Monoclinic CuZn2Mn9O16 from first principles

The starting structure is that of Mn9Zn3O16 (P-4m2), with the Zn on one of its sites replaced by Cu.

Method
VASP relaxed the atoms and the lattice in PBE+U, with PBE PAW potentials (O, Mn_pv, Cu, Zn), a 520 eV cutoff, Gaussian smearing of 0.05 eV, U = 3.9 eV on Mn d and 4×4×3 k-points along the computed cell's own vectors. r2SCAN was run once at that geometry, with no U, from the same starting spins. The spins are collinear and spin–orbit coupling is left out, so no moment has an orbital part. An atom's moment is the part within a sphere round it, so the atoms' moments needn't add up to the cell's. In a test, such moments on V to Ni lay typically 0.2 to 0.4 μB from measured ordered moments. In a test, a search of spin orders like the one below ended with antiparallel spins for three in four known antiferromagnets, and with parallel ones for seven in eight ferromagnets.

Computing times, on virtual CPUs of a shared server
Method | k-points | Work | Runs | Total CPU time
PBE+U (VASP) | 4×4×3 | 1 cell of 28 atoms, relaxed | 8 | 7.8 h
r2SCAN (VASP) | 4×4×3 | 1 cell of 28 atoms, fixed geometry | 1 | 93 min
A total includes any relaxation, mostly from another method's geometry, and further runs for band edges, spin states, other properties or references, whose cells and meshes can differ.

The relaxed crystal lies within 0.1 Å of the higher symmetry P-4m2. In a test of crystals so near a higher symmetry, about one in twenty had stopped over 1 meV per atom short of its minimum. In a metal, r2SCAN tends to overstate moments. The PBE+U formation energy is against the pure elements, each relaxed by the same method but with no U on Mn. It includes the fitted corrections of Wang et al. (2021) that the Materials Project uses: −0.687 eV for each O and −1.668 eV for each Mn. In a test on known compounds, such values lay typically 0.05 eV per atom from measured enthalpies, and over 0.18 in one case of ten. It doesn't show whether the crystal is stable against other compounds.

Structure
The crystal is monoclinic (C2). Its 28-atom cell in POSCAR format:
CuZn2Mn9O16
1.0
5.8408 -0.0199 0.0042
-0.0199 5.8408 -0.0042
0.0067 -0.0067 9.331
O Mn Cu Zn
16 9 1 2
Direct
0.9993 0.2271 0.1187
0.5021 0.7249 0.6195
0.7797 0.498 0.8652
0.2693 0.0016 0.3687
0.2219 0.4996 0.8667
0.7202 0.0024 0.3727
0.9978 0.7749 0.121
0.5008 0.2748 0.6204
0.0016 0.2693 0.6313
0.498 0.7797 0.1348
0.2271 0.9993 0.8813
0.7249 0.5021 0.3805
0.7749 0.9978 0.879
0.2748 0.5008 0.3796
0.0024 0.7202 0.6273
0.4996 0.2219 0.1333
0.0008 0.2476 0.8706
0.4983 0.7541 0.3782
0.7541 0.4983 0.6218
0.2476 0.0008 0.1294
0.7499 0.0007 0.1279
0.2515 0.4989 0.6242
0.0007 0.7499 0.8721
0.4989 0.2515 0.3758
0.5011 0.5011 0
0.0022 0.0022 0.5
0.501 0.9995 0.7469
0.9995 0.501 0.2531

Spin moments in μB, in the same order of atoms:
PBE+U: 0.02 0.03 0.02 −0.06 −0.04 −0.07 −0.03 −0.04 −0.06 0.02 0.02 0.03 −0.03 −0.04 −0.07 −0.04 3.84 3.87 3.87 3.84 −3.82 −3.86 −3.82 −3.86 4.54 −0.47 0.00 0.00
r2SCAN: 0.04 0.04 0.05 −0.04 −0.03 −0.07 −0.04 −0.05 −0.04 0.05 0.04 0.04 −0.04 −0.05 −0.07 −0.03 3.68 3.71 3.71 3.68 −3.68 −3.71 −3.68 −3.71 4.40 −0.46 0.00 0.00

Results
Net spin moment of the 28-atom cell: PBE+U gives 4.00 μB, r2SCAN gives 4.00 μB
Formation energy: PBE+U gives −1.915 eV/atom
Volume: PBE+U gives 11.37 Å³ per atom

In PBE+U the state given has antiparallel spins that don't cancel, and no gap or one of under 0.1 eV. Its spins started with sizes of 5 μB on Mn and 1 μB on Cu. The crystal was first relaxed from a start with parallel spins, and two other patterns of signs were then tried at that geometry. The lower lay 2 meV per atom of Cu or Mn below the first state, so it was relaxed in its turn and is the one given. The first had antiparallel spins that don't cancel, with a net moment of 36.00 μB for this cell. So small a difference leaves the true order open. The relaxation kept the symmetry of the atoms and their starting spins. Any distortions of under 0.02 Å were then averaged out. The crystal started in the space group P-4m2 and ended in C2. That change may belong to this one state at 0 K, and need not be seen in a sample.